Co7Sn4 (P-6m2)

Co7Sn4 was derived from Fe7Ge4 (P-6m2) by replacing Ge by Sn, then replacing Fe by Co.

Method
The geometry is from PBE (420 eV cutoff) under symmetry constraints. Single-point runs followed with r2SCAN. Values from the machine-learned potential PET-OMat-S follow a separate relaxation.

Computing times, on virtual CPUs of a shared Intel Xeon (Granite Rapids) server
Method | k-points | One run
PBE | 9×9×3 | 1.9 min on 4 CPUs
r2SCAN | 9×9×3 | 4.4 min on 2 CPUs
PET-OMat-S | n/a | under 1 s on 1 CPU
One run is the wall time to compute the 11-atom cell from scratch, at fixed geometry with those k-points, plus any analysis of its bands, orbitals and charges, which differs between methods.

A machine-learned potential finds that this structure, once disturbed, distorts and gains at least 10 meV per atom. Bulk Co7Sn4 was computed with parallel spins. At its relaxed geometry under PBE, the lower of two antiparallel starts ends about 25 meV per magnetic atom higher, and no other order was tried.

Structure
The crystal is hexagonal (P-6m2). Its primitive cell in extended XYZ format, in Å:
11
Lattice="0 -3.6975 2.1347 0 3.6975 2.1347 -10.257 0 0" pbc="T T T"
Co -9.009 0 0
Co -3.839 0 0
Co -1.248 0 0
Co -6.418 0 0
Co -5.128 -1.232 2.135
Co -7.743 1.232 2.135
Co -2.513 1.232 2.135
Sn -7.765 -1.232 2.135
Sn -2.492 -1.232 2.135
Sn 0 1.232 2.135
Sn -5.128 1.232 2.135

Stability
At 0 K, PET-OMat-S finds it unstable, with imaginary vibration at the zone centre (down to 45i cm⁻¹). In PBE it is unstable against its elements.

Properties
Formation energy (eV/atom): PBE gives 0.125, PET-OMat-S gives 0.098
Spin moment per atom (μB): PBE gives 0.47, r2SCAN gives 0.80
Volume per atom (Å³): PBE gives 14.72, PET-OMat-S gives 14.71
Bulk modulus (GPa): PET-OMat-S gives 130

It has no band gap in PBE, and the states at the Fermi level are mainly Co d.